Relaxed structures: In2BiSe4

In In2BiSe4, one Se atom in 16 (next to 1 Bi and 3 In) was replaced by P, As or Sb. All runs used one cell of 28 atoms, in which the atoms and the lattice relaxed.

P substituting for Se (next to 1 Bi and 3 In) in In2BiSe4 (Imma), 1 in 16, relaxed in r2SCAN:
28
Lattice="-8.27 0 0 0 -8.3376 -0.0085 0 0.012 11.8484" pbc="T T T"
Bi 0 -8.328 0.042
Bi 0 -4.165 0.137
Se -6.206 -2.072 0.164
Se -2.064 -2.072 0.164
In -4.135 -6.332 1.583
P 0 -3.889 2.866
Se -4.135 -4.029 2.993
In -6.273 -2.178 2.999
In -1.997 -2.178 2.999
Se -4.135 -0.304 2.991
Se 0 -0.103 2.96
In 0 -6.07 4.233
Se -6.184 -2.078 5.809
Se -2.086 -2.078 5.809
Bi -4.135 -8.323 5.885
Bi -4.135 -4.208 5.912
Se -6.222 -6.252 5.98
Se -2.048 -6.252 5.98
In 0 -2.08 7.475
Se -4.135 -8.11 8.849
Se 0 -4.342 8.838
Se 0 -8.156 8.892
In -6.225 -6.219 8.86
In -2.045 -6.219 8.86
Se -4.135 -4.342 8.868
In -4.135 -2.053 10.296
Se -6.2 -6.238 11.728
Se -2.07 -6.238 11.728

P substituting for Se (next to 1 Bi and 3 In) in In2BiSe4 (Imma), 1 in 16, relaxed in PBEsol:
28
Lattice="-8.2282 0 0 0 -8.2764 -0.009 0 0.0126 11.7714" pbc="T T T"
Bi 0 -8.265 0.041
Bi 0 -4.134 0.104
Se -6.173 -2.058 0.166
Se -2.055 -2.058 0.166
In -4.114 -6.286 1.577
P 0 -3.857 2.835
Se 0 -0.113 2.949
Se -4.114 -3.989 2.973
In -6.244 -2.163 2.985
In -1.984 -2.163 2.985
Se -4.114 -0.317 2.964
In 0 -6.019 4.203
Bi -4.114 -8.257 5.843
Se -6.148 -2.063 5.772
Se -2.08 -2.063 5.772
Bi -4.114 -4.176 5.877
Se -6.196 -6.206 5.955
Se -2.032 -6.206 5.955
In 0 -2.059 7.426
Se 0 -8.087 8.843
Se -4.114 -8.046 8.786
In -6.191 -6.175 8.802
In -2.037 -6.175 8.802
Se -4.114 -4.315 8.814
Se 0 -4.314 8.79
In -4.114 -2.035 10.23
Se -6.167 -6.191 11.638
Se -2.061 -6.191 11.638

As substituting for Se (next to 1 Bi and 3 In) in In2BiSe4 (Imma), 1 in 16, relaxed in r2SCAN:
28
Lattice="-8.2866 0 0 0 -8.3625 -0.0021 0 0.0029 11.8779" pbc="T T T"
Bi 0 -8.355 0.032
Bi 0 -4.181 0.089
Se -6.218 -2.076 0.15
Se -2.069 -2.076 0.15
In -4.143 -6.328 1.576
As 0 -3.916 2.894
Se -4.143 -4.03 3.011
In -6.245 -2.149 3
In -2.042 -2.149 3
Se -4.143 -0.282 3.008
Se 0 -0.12 2.963
In 0 -6.163 4.305
Se -6.193 -2.089 5.837
Se -2.094 -2.089 5.837
Bi -4.143 -4.213 5.933
Bi -4.143 -0.003 5.942
Se -6.217 -6.286 6.026
Se -2.069 -6.286 6.026
In 0 -2.091 7.494
Se 0 -4.371 8.828
Se 0 -8.189 8.922
Se -4.143 -8.142 8.884
In -6.236 -6.245 8.889
In -2.051 -6.245 8.889
Se -4.143 -4.364 8.892
In -4.143 -2.068 10.321
Se -6.219 -6.266 11.742
Se -2.068 -6.266 11.742

As substituting for Se (next to 1 Bi and 3 In) in In2BiSe4 (Imma), 1 in 16, relaxed in PBEsol:
28
Lattice="-8.2479 0 0 0 -8.3026 -0.0025 0 0.0035 11.8029" pbc="T T T"
Bi 0 -8.294 0.037
Bi 0 -4.15 0.054
Se -6.19 -2.065 0.156
Se -2.058 -2.065 0.156
In -4.124 -6.278 1.567
As 0 -3.885 2.86
Se -4.124 -3.993 2.991
In -6.218 -2.131 2.987
In -2.03 -2.131 2.987
Se -4.124 -0.285 2.981
Se 0 -0.131 2.953
In 0 -6.114 4.278
Se -6.158 -2.074 5.797
Se -2.089 -2.074 5.797
Bi -4.124 -4.183 5.9
Bi -4.124 0.002 5.899
Se -6.192 -6.241 6.001
Se -2.056 -6.241 6.001
In 0 -2.07 7.446
Se -4.124 -8.078 8.823
In -6.204 -6.205 8.833
In -2.044 -6.205 8.833
Se -4.124 -4.34 8.838
Se 0 -4.348 8.775
Se 0 -8.119 8.876
In -4.124 -2.052 10.257
Se -6.189 -6.221 11.66
Se -2.059 -6.221 11.66

Sb substituting for Se (next to 1 Bi and 3 In) in In2BiSe4 (Imma), 1 in 16, relaxed in r2SCAN:
28
Lattice="-8.3236 0 0 0 -8.4163 0.0121 0 -0.0172 11.9515" pbc="T T T"
Se -6.249 -2.07 0.13
Se -2.074 -2.07 0.13
In -4.162 -6.326 1.567
Sb 0 -4.01 2.95
In -6.206 -2.101 3.006
In -2.117 -2.101 3.006
Se 0 -0.136 2.968
Se -4.162 -4.029 3.062
Se -4.162 -0.251 3.058
In 0 -6.373 4.485
Se -6.217 -2.117 5.906
Se -2.107 -2.117 5.906
Bi -4.162 -4.216 5.983
Bi -4.162 -0.048 6.04
Se -6.207 -6.366 6.118
Se -2.116 -6.366 6.118
In 0 -2.118 7.555
Se 0 -4.445 8.801
Se 0 -8.258 8.991
Se -4.162 -8.208 8.972
In -6.255 -6.301 8.958
In -2.069 -6.301 8.958
Se -4.162 -4.408 8.951
In -4.162 -2.1 10.39
Se -6.264 -6.31 11.774
Se -2.06 -6.31 11.774
Bi 0 -4.221 11.928
Bi 0 -8.41 11.957

Sb substituting for Se (next to 1 Bi and 3 In) in In2BiSe4 (Imma), 1 in 16, relaxed in PBEsol:
28
Lattice="-8.2827 0 0 0 -8.3502 0.0126 0 -0.0178 11.8666" pbc="T T T"
Bi 0 -8.324 0.023
Se -6.222 -2.058 0.137
Se -2.061 -2.058 0.137
In -4.141 -6.268 1.558
Sb 0 -3.979 2.908
Se -4.141 -3.996 3.033
In -6.18 -2.08 2.992
In -2.103 -2.08 2.992
Se -4.141 -0.235 3.024
Se 0 -0.146 2.956
In 0 -6.313 4.455
Se -6.185 -2.104 5.848
Se -2.098 -2.104 5.848
Bi -4.141 -4.19 5.943
Bi -4.141 -0.047 5.987
Se -6.177 -6.315 6.087
Se -2.105 -6.315 6.087
In 0 -2.094 7.499
Se 0 -4.425 8.736
Se 0 -8.18 8.941
Se -4.141 -8.145 8.905
In -6.22 -6.262 8.901
In -2.063 -6.262 8.901
Se -4.141 -4.385 8.889
In -4.141 -2.086 10.317
Se -6.229 -6.26 11.699
Se -2.053 -6.26 11.699
Bi 0 -4.179 11.807
